Computed properties of YTiS (P4/nmm)

YTiS was derived from ScTiO (P4/nmm) by replacing Sc by Y, then replacing O by S.

Our DFT code relaxed the cell in r2SCAN, with our DFT code's soft PAW datasets, plane waves to 500 eV, Gaussian smearing of 0.1 eV. A copy was also relaxed with the hybrid HSE06 (our DFT code), PBEsol (our DFT code) and the machine-learned potential MACE-MPA-0.

Computing times, on virtual CPUs of a shared AMD EPYC server
Method | k-points | One run
r2SCAN (our DFT code) | 10×10×5 | 56 s on 1 CPU
PBEsol (our DFT code) | 10×10×5 | 37 s on 1 CPU
r2SCAN+SOC (VASP) | 10×10×5 | not given
rSCAN (VASP) | 10×10×5 | not given
TM (VASP) | 10×10×5 | not given
HSE06 (our DFT code) | 8×8×4 | 53 s on 6 CPUs
MACE-MPA-0 | n/a | under 1 s on 1 CPU
PBEsol+DMFT (w2dynamics) | 10×10×4 | not given
One run is the wall time to compute the 6-atom cell from scratch, at fixed geometry with those k-points, plus any analysis of its bands, orbitals and charges, which differs between methods. DMFT's k-points and times are for primitive cells, which can have fewer atoms, and one run covers its bands and all the iterations of its loop.

A machine-learned potential finds that this structure, once disturbed, distorts and gains at least 10 meV per atom. r2SCAN tends to overstate a metal's moments. The formation energy's elemental references include the S8 molecule. HSE06 tends to make a metal's bands too wide and its moments too large, so a GGA is often nearer to measurement. The density of states is a broadened average over interpolated bands, and can be 20% or more from the value at the Fermi level itself. The spins were started parallel, and another order may lie lower.

{"space_group": "P4/nmm (No. 129, origin choice 1)", "abc_angstrom": [3.8, 3.8, 8.639], "angles": [90, 90, 90], "sites": [["S", "2c", 0, 0.5, 0.143], ["Y", "2c", 0.5, 0, 0.1901], ["Ti", "2c", 0, 0.5, 0.44]]}

Property | r2SCAN | HSE06 | PBEsol | MACE-MPA-0
Formation energy (eV/atom) | −1.432 | −1.401 | −1.282 | −1.171
Spin moment per atom (μB) | 0.28 | 0.30 | 0.16 | n/a
Volume per atom (Å³) | 20.80 | 20.57 | 19.92 | 20.67
Bulk modulus (GPa) | n/a | 94 | 98 | 81
Density of states at E_F (states/eV per atom) | 0.43 | 0.23 | 0.85 | n/a
Shear modulus (GPa) | n/a | 62 | 51 | 48
Highest phonon at Γ (cm⁻¹) | 315 | 318 | 327 | 299

It has no band gap in r2SCAN, and the states at the Fermi level are mainly Ti d and Y d. It has none in HSE06 either. LDA in the program GPAW disagrees on the density of states at E_F, giving 1.11 states/eV per atom. Dynamical mean-field theory (PBEsol+DMFT in w2dynamics; U = 4.6 eV and J = 0.57 eV on Ti d; a static U of 3 eV on S p) describes the paramagnet at 600 K. Such results depend on U and J, and some true Mott insulators stay metals. The paramagnet is a metal whose quasiparticles are damped, so its mass enhancement is rough. It has a mass enhancement of 1.6 and no large unscreened d moment.

At 0 K, r2SCAN finds no imaginary vibration at the zone centre.